Relaxed structures: Cd4Sn5GeO16

One point defect at a time was put into Cd4Sn5GeO16: O vacancy (site 5 of 8); O vacancy (site 8 of 8); Sn interstitial. The perfect cell has 26 atoms. Its lattice was held, and the atoms relaxed.

A neutral O vacancy (site 5 of 8) in Cd4Sn5GeO16 (P-1), 26-atom cell, relaxed in HSE06:
25
Lattice="-1.5696 -6.0928 -0.0853 -6.3665 0.0232 0.0216 -1.5583 -0.8094 -9.2007" pbc="T T T"
Sn -9.438 -6.779 -9.182
Ge -6.261 -6.784 -9.198
O -3.192 -1.96 -8.907
O -6.184 -1.913 -8.752
O -6.172 -6.69 -7.306
O -1.544 -0.665 -7.076
Sn -3.132 -2.274 -6.89
O -7.892 -3.458 -6.821
O -4.676 -3.538 -6.767
Sn -6.265 -2.221 -6.691
Cd -4.761 -5.474 -5.768
Cd -7.992 -5.319 -5.777
O -3.161 -1.714 -4.989
O -6.398 -5.524 -4.28
O -3.151 -5.452 -4.215
Cd -5.157 -1.738 -4.087
Cd -1.802 -1.429 -3.291
O -4.79 -3.432 -2.715
O -1.516 -3.439 -2.594
Sn -6.313 -4.751 -2.439
Sn -3.161 -4.598 -2.39
O -7.938 -6.072 -2.011
O -4.69 -6.128 -1.927
O -6.191 -4.763 -0.352
O -3.214 -4.739 -0.328

A neutral O vacancy (site 5 of 8) in Cd4Sn5GeO16 (P-1), 26-atom cell, relaxed in PBEsol:
25
Lattice="-1.573 -6.0128 -0.0457 -6.3787 0.0225 0.0206 -1.5628 -0.7395 -9.2688" pbc="T T T"
Sn -9.462 -6.625 -9.21
Ge -6.279 -6.637 -9.229
O -3.204 -1.904 -8.975
O -6.198 -1.865 -8.842
O -6.208 -6.556 -7.301
O -1.539 -0.607 -7.113
O -7.896 -3.413 -6.901
Sn -3.133 -2.218 -6.941
O -4.688 -3.496 -6.835
Sn -6.268 -2.152 -6.76
Cd -8.006 -5.207 -5.766
Cd -4.776 -5.365 -5.741
O -3.173 -1.67 -5.02
O -6.42 -5.438 -4.272
O -3.155 -5.335 -4.212
Cd -5.183 -1.709 -4.132
Cd -1.742 -1.388 -3.368
O -4.811 -3.319 -2.689
O -1.518 -3.336 -2.546
Sn -6.328 -4.666 -2.411
Sn -3.176 -4.499 -2.352
O -7.967 -5.99 -1.992
O -4.694 -6.041 -1.915
O -6.205 -4.663 -0.305
O -3.229 -4.637 -0.266

A neutral O vacancy (site 5 of 8) in Cd4Sn5GeO16 (P-1), 26-atom cell, relaxed in r2SCAN:
25
Lattice="-1.5748 -6.0563 -0.0242 -6.3731 0.0192 0.0233 -1.5575 -0.7143 -9.1624" pbc="T T T"
Sn -9.453 -6.667 -9.086
Ge -6.276 -6.664 -9.101
O -3.206 -1.884 -8.884
O -6.191 -1.843 -8.731
O -6.197 -6.582 -7.196
O -1.552 -0.603 -7.033
Sn -3.137 -2.218 -6.86
O -4.685 -3.486 -6.762
O -7.898 -3.406 -6.822
Sn -6.271 -2.169 -6.655
Cd -4.758 -5.383 -5.686
Cd -7.988 -5.24 -5.727
O -3.171 -1.686 -4.945
O -6.404 -5.428 -4.214
O -3.144 -5.35 -4.155
Cd -5.173 -1.669 -4.023
Cd -1.757 -1.381 -3.292
O -4.799 -3.344 -2.623
O -1.514 -3.362 -2.493
Sn -6.32 -4.677 -2.36
Sn -3.168 -4.518 -2.314
O -7.948 -6.032 -1.963
O -4.702 -6.07 -1.874
O -6.206 -4.722 -0.266
O -3.222 -4.701 -0.246

A neutral O vacancy (site 8 of 8) in Cd4Sn5GeO16 (P-1), 26-atom cell, relaxed in HSE06:
25
Lattice="-1.5696 -6.0928 -0.0853 -6.3665 0.0232 0.0216 -1.5583 -0.8094 -9.2007" pbc="T T T"
O -6.228 -2.152 -8.943
O -3.223 -2.129 -8.889
O -4.769 -0.759 -7.354
O -1.49 -0.799 -7.236
Sn -6.301 -2.235 -6.858
Sn -3.181 -2.143 -6.815
O -7.952 -3.403 -6.623
O -4.739 -3.461 -6.548
Cd -8.179 -5.403 -5.889
Cd -5.162 -5.149 -5.189
O -6.3 -1.391 -5.013
O -3.227 -1.338 -4.996
O -3.199 -5.176 -4.247
Cd -1.583 -1.434 -3.512
Cd -4.766 -1.491 -3.42
Sn -6.311 -4.651 -2.565
O -1.532 -3.394 -2.495
Sn -3.14 -4.598 -2.361
O -4.713 -3.365 -2.432
O -7.955 -6.21 -2.182
O -3.082 -0.216 -1.949
O -6.223 -4.965 -0.498
O -3.21 -4.94 -0.366
Sn -6.333 -0.098 -0.054
Ge -3.167 -0.1 -0.06

A neutral O vacancy (site 8 of 8) in Cd4Sn5GeO16 (P-1), 26-atom cell, relaxed in PBEsol:
25
Lattice="-1.573 -6.0128 -0.0457 -6.3787 0.0225 0.0206 -1.5628 -0.7395 -9.2688" pbc="T T T"
O -6.237 -2.1 -9.026
O -3.239 -2.076 -8.971
O -4.782 -0.689 -7.395
O -1.496 -0.737 -7.278
Sn -6.315 -2.188 -6.924
Sn -3.191 -2.085 -6.873
O -7.974 -3.362 -6.694
O -4.748 -3.43 -6.615
Cd -8.146 -5.301 -5.847
Cd -5.19 -5.036 -5.183
O -6.318 -1.36 -5.046
O -3.239 -1.288 -5.031
O -3.215 -5.071 -4.245
Cd -1.594 -1.391 -3.557
Cd -4.78 -1.452 -3.47
Sn -6.312 -4.572 -2.531
O -1.524 -3.289 -2.463
O -4.725 -3.258 -2.379
Sn -3.141 -4.503 -2.337
O -7.964 -6.118 -2.17
O -3.101 -0.193 -1.982
O -6.235 -4.862 -0.441
O -3.219 -4.841 -0.32
Sn -6.345 -0.096 -0.052
Ge -3.176 -0.095 -0.059

A neutral O vacancy (site 8 of 8) in Cd4Sn5GeO16 (P-1), 26-atom cell, relaxed in r2SCAN:
25
Lattice="-1.5748 -6.0563 -0.0242 -6.3731 0.0192 0.0233 -1.5575 -0.7143 -9.1624" pbc="T T T"
O -6.228 -2.06 -8.923
O -3.233 -2.037 -8.873
O -4.773 -0.674 -7.297
O -1.495 -0.73 -7.185
Sn -6.304 -2.188 -6.835
Sn -3.181 -2.097 -6.792
O -7.956 -3.36 -6.615
O -4.737 -3.424 -6.55
Cd -8.143 -5.331 -5.786
Cd -5.179 -5.093 -5.162
O -6.299 -1.372 -4.971
O -3.231 -1.31 -4.961
O -3.214 -5.074 -4.191
Cd -1.583 -1.392 -3.489
Cd -4.763 -1.448 -3.376
Sn -6.32 -4.578 -2.502
O -1.536 -3.314 -2.402
Sn -3.148 -4.523 -2.29
O -4.728 -3.291 -2.329
O -7.972 -6.145 -2.123
O -3.093 -0.187 -1.957
O -6.234 -4.906 -0.416
O -3.225 -4.882 -0.285
Ge -3.175 -0.085 -0.055
Sn -6.342 -0.086 -0.047

A neutral Sn interstitial in Cd4Sn5GeO16 (P-1), 26-atom cell, relaxed in HSE06:
27
Lattice="-1.5696 -6.0928 -0.0853 -6.3665 0.0232 0.0216 -1.5583 -0.8094 -9.2007" pbc="T T T"
O -6.139 -2.146 -9
O -3.284 -2.018 -8.956
Sn -3.341 -5.107 -8.477
O -4.774 -0.742 -7.281
O -7.92 -3.465 -7.008
O -4.68 -3.512 -7.04
Sn -6.301 -2.235 -6.986
O -1.494 -0.767 -7.037
Sn -3.127 -2.087 -6.926
Cd -7.926 -5.307 -5.769
Cd -4.721 -4.288 -5.076
O -3.2 -2.344 -4.983
O -6.149 -2.164 -5.01
O -3.168 -5.642 -4.316
O -6.373 -5.457 -4.279
Cd -1.495 -1.771 -3.822
Cd -4.6 -1.5 -3.563
O -4.738 -3.653 -2.791
O -1.643 -3.609 -2.548
Sn -3.176 -4.941 -2.435
Sn -6.39 -4.807 -2.364
O -6.367 -0.167 -2.026
O -3.231 -0.248 -1.96
Sn -6.36 -1.884 -0.795
O -6.151 -4.873 -0.37
O -3.474 -4.817 -0.432
Ge -3.231 -0.032 -0.034

A neutral Sn interstitial in Cd4Sn5GeO16 (P-1), 26-atom cell, relaxed in PBEsol:
27
Lattice="-1.573 -6.0128 -0.0457 -6.3787 0.0225 0.0206 -1.5628 -0.7395 -9.2688" pbc="T T T"
O -6.117 -2.089 -9.058
O -3.286 -1.923 -8.997
Sn -3.356 -4.939 -8.502
O -4.788 -0.639 -7.3
O -4.659 -3.461 -7.095
O -7.949 -3.396 -7.117
Sn -6.304 -2.163 -7.032
O -1.471 -0.668 -7.038
Sn -3.126 -1.978 -6.947
Cd -7.967 -5.14 -5.768
Cd -4.748 -4.227 -5.109
O -3.171 -2.351 -5.001
O -6.156 -2.219 -5.037
O -3.184 -5.543 -4.317
O -6.404 -5.385 -4.297
Cd -1.467 -1.72 -3.838
Cd -4.595 -1.476 -3.612
O -4.773 -3.551 -2.78
O -1.643 -3.493 -2.495
Sn -3.196 -4.839 -2.417
Sn -6.414 -4.747 -2.356
O -6.4 -0.185 -2.078
O -3.247 -0.249 -1.988
Sn -6.36 -1.892 -0.785
O -3.515 -4.691 -0.406
O -6.183 -4.784 -0.339
Ge -3.235 -0.017 -0.029

A neutral Sn interstitial in Cd4Sn5GeO16 (P-1), 26-atom cell, relaxed in r2SCAN:
27
Lattice="-1.5748 -6.0563 -0.0242 -6.3731 0.0192 0.0233 -1.5575 -0.7143 -9.1624" pbc="T T T"
O -6.118 -2.053 -8.957
O -3.283 -1.892 -8.9
Sn -3.36 -4.973 -8.387
O -4.783 -0.63 -7.207
O -7.928 -3.37 -7.015
O -4.665 -3.434 -7.016
O -1.481 -0.665 -6.976
Sn -6.297 -2.15 -6.938
Sn -3.123 -1.978 -6.864
Cd -7.933 -5.168 -5.715
Cd -4.739 -4.252 -5.051
O -6.159 -2.205 -4.956
O -3.181 -2.333 -4.931
O -3.167 -5.57 -4.267
O -6.387 -5.421 -4.225
Cd -1.484 -1.709 -3.758
Cd -4.605 -1.485 -3.522
O -4.757 -3.604 -2.742
O -1.654 -3.547 -2.485
Sn -3.191 -4.877 -2.376
Sn -6.407 -4.762 -2.309
O -6.386 -0.163 -2.025
O -3.226 -0.249 -1.967
Sn -6.363 -1.878 -0.766
O -3.513 -4.744 -0.37
O -6.165 -4.839 -0.31
Ge -3.233 -0.021 -0.03
